Relaxed structures: C2H10N2O5

Biaxial strain was applied to C2H10N2O5 in the (100) plane. Positive strain is tensile. The atoms and the rest of the lattice relaxed, so that the only stress is the imposed one.

C2H10N2O5 (P21212), relaxed in HSE06+D3 (VASP):
{"group": "P2_12_12", "cell": {"a": 7.907, "b": 10.248, "c": 3.699}, "sites": [["C", "4c", 0.0939, 0.0226, 0.0706], ["H", "4c", 0.0166, 0.7655, 0.7357], ["H", "4c", 0.0624, 0.6438, 0.4342], ["H", "4c", 0.0983, 0.4789, 0.0327], ["H", "4c", 0.1477, 0.7948, 0.3927], ["H", "4c", 0.2086, 0.6955, 0.7339], ["N", "4c", 0.1082, 0.724, 0.5726], ["O", "2b", 0, 0.5, 0.1851], ["O", "4c", 0.1221, 0.1405, 0], ["O", "4c", 0.2041, 0.9387, 0.144]]}

C2H10N2O5 (P21212), relaxed in rVV10 (our DFT code):
{"group": "P2_12_12", "cell": {"a": 8.022, "b": 10.365, "c": 3.696}, "sites": [["C", "4c", 0.0936, 0.0225, 0.0676], ["H", "4c", 0.0179, 0.7663, 0.7362], ["H", "4c", 0.0617, 0.6444, 0.4305], ["H", "4c", 0.0983, 0.4799, 0.0282], ["H", "4c", 0.1476, 0.7951, 0.3875], ["H", "4c", 0.2085, 0.6952, 0.7319], ["N", "4c", 0.1084, 0.7243, 0.5701], ["O", "2b", 0, 0.5, 0.1837], ["O", "4c", 0.1224, 0.1405, 0.9978], ["O", "4c", 0.2036, 0.9384, 0.1404]]}

C2H10N2O5 (P21212), +0.8% biaxial strain in the (100) plane, relaxed in HSE06+D3 (VASP):
{"group": "P2_12_12", "cell": {"a": 7.861, "b": 10.342, "c": 3.725}, "sites": [["C", "4c", 0.0945, 0.022, 0.0718], ["H", "4c", 0.0146, 0.7662, 0.7353], ["H", "4c", 0.06, 0.6449, 0.4365], ["H", "4c", 0.0986, 0.4792, 0.0384], ["H", "4c", 0.1465, 0.7944, 0.3942], ["H", "4c", 0.2071, 0.6957, 0.7337], ["N", "4c", 0.1064, 0.7245, 0.5733], ["O", "2b", 0, 0.5, 0.1907], ["O", "4c", 0.1238, 0.1387, 0.0015], ["O", "4c", 0.2047, 0.9383, 0.1446]]}

C2H10N2O5 (P21212), +0.8% biaxial strain in the (100) plane, relaxed in rVV10 (our DFT code):
{"group": "P2_12_12", "cell": {"a": 7.971, "b": 10.446, "c": 3.727}, "sites": [["C", "4c", 0.0943, 0.0218, 0.0691], ["H", "4c", 0.0153, 0.767, 0.7356], ["H", "4c", 0.0591, 0.6454, 0.433], ["H", "4c", 0.0986, 0.4801, 0.0343], ["H", "4c", 0.146, 0.7948, 0.3894], ["H", "4c", 0.2065, 0.6955, 0.7319], ["N", "4c", 0.1062, 0.7249, 0.571], ["O", "2b", 0, 0.5, 0.1896], ["O", "4c", 0.1244, 0.1388, 0.9992], ["O", "4c", 0.2043, 0.9378, 0.1418]]}

C2H10N2O5 (P21212), +0.8% biaxial strain in the (100) plane, relaxed in r2SCAN+D3(BJ) (our DFT code):
{"group": "P2_12_12", "cell": {"a": 7.912, "b": 10.373, "c": 3.676}, "sites": [["C", "4c", 0.0945, 0.0217, 0.0696], ["H", "4c", 0.0155, 0.7666, 0.7375], ["H", "4c", 0.0585, 0.6454, 0.4331], ["H", "4c", 0.0983, 0.4803, 0.0309], ["H", "4c", 0.1453, 0.7942, 0.3896], ["H", "4c", 0.2062, 0.6948, 0.7321], ["N", "4c", 0.1057, 0.7244, 0.5717], ["O", "2b", 0, 0.5, 0.1856], ["O", "4c", 0.1242, 0.1383, 0.001], ["O", "4c", 0.2036, 0.9377, 0.1412]]}

C2H10N2O5 (P21212), +1.6% biaxial strain in the (100) plane, relaxed in HSE06+D3 (VASP):
{"group": "P2_12_12", "cell": {"a": 7.817, "b": 10.424, "c": 3.755}, "sites": [["C", "4c", 0.0952, 0.0214, 0.0725], ["H", "4c", 0.013, 0.7668, 0.7348], ["H", "4c", 0.0581, 0.6459, 0.439], ["H", "4c", 0.0988, 0.4794, 0.0444], ["H", "4c", 0.1456, 0.794, 0.3958], ["H", "4c", 0.2058, 0.696, 0.7335], ["N", "4c", 0.1048, 0.725, 0.5741], ["O", "2b", 0, 0.5, 0.1965], ["O", "4c", 0.1253, 0.1373, 0.0028], ["O", "4c", 0.2053, 0.9379, 0.1444]]}

C2H10N2O5 (P21212), +1.6% biaxial strain in the (100) plane, relaxed in rVV10 (our DFT code):
{"group": "P2_12_12", "cell": {"a": 7.926, "b": 10.529, "c": 3.756}, "sites": [["C", "4c", 0.0949, 0.0213, 0.0702], ["H", "4c", 0.0138, 0.7678, 0.7349], ["H", "4c", 0.0571, 0.6466, 0.4354], ["H", "4c", 0.0988, 0.4804, 0.0411], ["H", "4c", 0.145, 0.7946, 0.3905], ["H", "4c", 0.2054, 0.696, 0.7311], ["N", "4c", 0.1046, 0.7256, 0.5713], ["O", "2b", 0, 0.5, 0.1962], ["O", "4c", 0.1257, 0.1374, 0.001], ["O", "4c", 0.2049, 0.9376, 0.1418]]}

C2H10N2O5 (P21212), +1.6% biaxial strain in the (100) plane, relaxed in r2SCAN+D3(BJ) (our DFT code):
{"group": "P2_12_12", "cell": {"a": 7.867, "b": 10.456, "c": 3.705}, "sites": [["C", "4c", 0.0951, 0.0212, 0.0704], ["H", "4c", 0.0139, 0.7673, 0.7366], ["H", "4c", 0.0565, 0.6465, 0.4355], ["H", "4c", 0.0986, 0.4805, 0.0379], ["H", "4c", 0.1444, 0.7939, 0.3907], ["H", "4c", 0.2051, 0.6953, 0.7314], ["N", "4c", 0.1042, 0.725, 0.5721], ["O", "2b", 0, 0.5, 0.1924], ["O", "4c", 0.1257, 0.1368, 0.0023], ["O", "4c", 0.2043, 0.9373, 0.1412]]}

C2H10N2O5 (P21212), +2.4% biaxial strain in the (100) plane, relaxed in HSE06+D3 (VASP):
{"group": "P2_12_12", "cell": {"a": 7.777, "b": 10.506, "c": 3.784}, "sites": [["C", "4c", 0.0958, 0.021, 0.0732], ["H", "4c", 0.0117, 0.7674, 0.7344], ["H", "4c", 0.0565, 0.6469, 0.4417], ["H", "4c", 0.099, 0.4797, 0.0506], ["H", "4c", 0.1449, 0.7937, 0.3974], ["H", "4c", 0.2049, 0.6963, 0.7334], ["N", "4c", 0.1036, 0.7255, 0.5749], ["O", "2b", 0, 0.5, 0.2025], ["O", "4c", 0.1265, 0.136, 0.0043], ["O", "4c", 0.206, 0.9378, 0.1441]]}

C2H10N2O5 (P21212), +2.4% biaxial strain in the (100) plane, relaxed in rVV10 (our DFT code):
{"group": "P2_12_12", "cell": {"a": 7.883, "b": 10.612, "c": 3.786}, "sites": [["C", "4c", 0.0955, 0.0209, 0.0714], ["H", "4c", 0.0124, 0.7686, 0.7345], ["H", "4c", 0.0553, 0.6477, 0.4378], ["H", "4c", 0.0991, 0.4807, 0.048], ["H", "4c", 0.1442, 0.7945, 0.3919], ["H", "4c", 0.2045, 0.6965, 0.7305], ["N", "4c", 0.1034, 0.7263, 0.5719], ["O", "2b", 0, 0.5, 0.2029], ["O", "4c", 0.1269, 0.1361, 0.0028], ["O", "4c", 0.2057, 0.9375, 0.1422]]}

C2H10N2O5 (P21212), +2.4% biaxial strain in the (100) plane, relaxed in r2SCAN+D3(BJ) (our DFT code):
{"group": "P2_12_12", "cell": {"a": 7.824, "b": 10.538, "c": 3.734}, "sites": [["C", "4c", 0.0957, 0.0207, 0.0711], ["H", "4c", 0.0125, 0.7681, 0.736], ["H", "4c", 0.0546, 0.6476, 0.438], ["H", "4c", 0.0988, 0.4808, 0.0449], ["H", "4c", 0.1435, 0.7937, 0.3919], ["H", "4c", 0.2041, 0.6958, 0.7307], ["N", "4c", 0.1029, 0.7257, 0.5725], ["O", "2b", 0, 0.5, 0.1992], ["O", "4c", 0.127, 0.1355, 0.0038], ["O", "4c", 0.2049, 0.9371, 0.1408]]}

C2H10N2O5 (P21212), +2.4% biaxial strain in the (100) plane, other dimensions held, relaxed in HSE06+D3 (VASP):
{"group": "P2_12_12", "cell": {"a": 7.902, "b": 10.506, "c": 3.784}, "sites": [["C", "4c", 0.0941, 0.022, 0.0728], ["H", "4c", 0.0177, 0.768, 0.7374], ["H", "4c", 0.0604, 0.6483, 0.443], ["H", "4c", 0.0979, 0.4803, 0.049], ["H", "4c", 0.1472, 0.795, 0.398], ["H", "4c", 0.2085, 0.6973, 0.7317], ["N", "4c", 0.1079, 0.7265, 0.5759], ["O", "2b", 0, 0.5, 0.1999], ["O", "4c", 0.1223, 0.1375, 0.0067], ["O", "4c", 0.2042, 0.9396, 0.1412]]}

C2H10N2O5 (P21212), +2.4% biaxial strain in the (100) plane, other dimensions held, relaxed in rVV10 (our DFT code):
{"group": "P2_12_12", "cell": {"a": 8.021, "b": 10.612, "c": 3.786}, "sites": [["C", "4c", 0.0938, 0.022, 0.0709], ["H", "4c", 0.0189, 0.7692, 0.7378], ["H", "4c", 0.0596, 0.6492, 0.4394], ["H", "4c", 0.0978, 0.4813, 0.0467], ["H", "4c", 0.1466, 0.7959, 0.3924], ["H", "4c", 0.2083, 0.6975, 0.7287], ["N", "4c", 0.1079, 0.7273, 0.573], ["O", "2b", 0, 0.5, 0.2007], ["O", "4c", 0.1223, 0.1378, 0.0061], ["O", "4c", 0.2038, 0.9394, 0.1379]]}

C2H10N2O5 (P21212), +2.4% biaxial strain in the (100) plane, other dimensions held, relaxed in r2SCAN+D3(BJ) (our DFT code):
{"group": "P2_12_12", "cell": {"a": 7.96, "b": 10.538, "c": 3.734}, "sites": [["C", "4c", 0.094, 0.0218, 0.0708], ["H", "4c", 0.019, 0.7689, 0.7395], ["H", "4c", 0.0589, 0.6492, 0.4398], ["H", "4c", 0.0974, 0.4814, 0.0438], ["H", "4c", 0.146, 0.7953, 0.3926], ["H", "4c", 0.208, 0.697, 0.7291], ["N", "4c", 0.1074, 0.7269, 0.5738], ["O", "2b", 0, 0.5, 0.1972], ["O", "4c", 0.1224, 0.1372, 0.0073], ["O", "4c", 0.2031, 0.9391, 0.1369]]}
